Crystal record: Fe2CoPd (P-6m2)

Fe2CoPd was built from Fe2CoNi (P-6m2; itself made from Co by substitution) by replacing Ni by Pd.

Method
Structure relaxed by PBEsol in the program VASP. Relaxed separately: the machine-learned potential SevenNet-0.

Computing times, on virtual CPUs of a shared server
Method | k-points | One run
PBEsol (VASP) | 18×18×5 | 3.4 min on 2 CPUs
SevenNet-0 | n/a | under 1 s on 1 CPU
One run is the wall time to compute the 4-atom cell from scratch, at fixed geometry with those k-points, plus any analysis of its bands, orbitals and charges, which differs between methods.

The density of states is a broadened average over interpolated bands, and can be 20% or more from the value at the Fermi level itself. The Fermi velocity is from interpolated bands, which at times puts it 10 to 20% too low. The spins were started parallel, and another order may lie lower.

Structure
The crystal is hexagonal, P-6m2 (No. 187), with a = 2.596 Å, c = 8.270 Å. Its sites are Fe 2g (0, 0, 0.264); Co 1f (2/3, 1/3, 1/2); Pd 1e (2/3, 1/3, 0).

Properties
Formation energy (eV/atom): PBEsol gives 0.122, SevenNet-0 gives −0.005
Spin moment per atom (μB): PBEsol gives 1.78
Volume per atom (Å³): PBEsol gives 12.07, SevenNet-0 gives 13.35
Bulk modulus (GPa): SevenNet-0 gives 183
Density of states at E_F (states/eV per atom): PBEsol gives 1.15
Mean Fermi velocity (10⁵ m/s): PBEsol gives 2.4

It has no band gap in PBEsol, and the states at the Fermi level are mainly Fe d and Co d.

Stability
At 0 K, SevenNet-0 finds no imaginary vibration in a supercell of 64 atoms. In PBEsol it is unstable against its elements.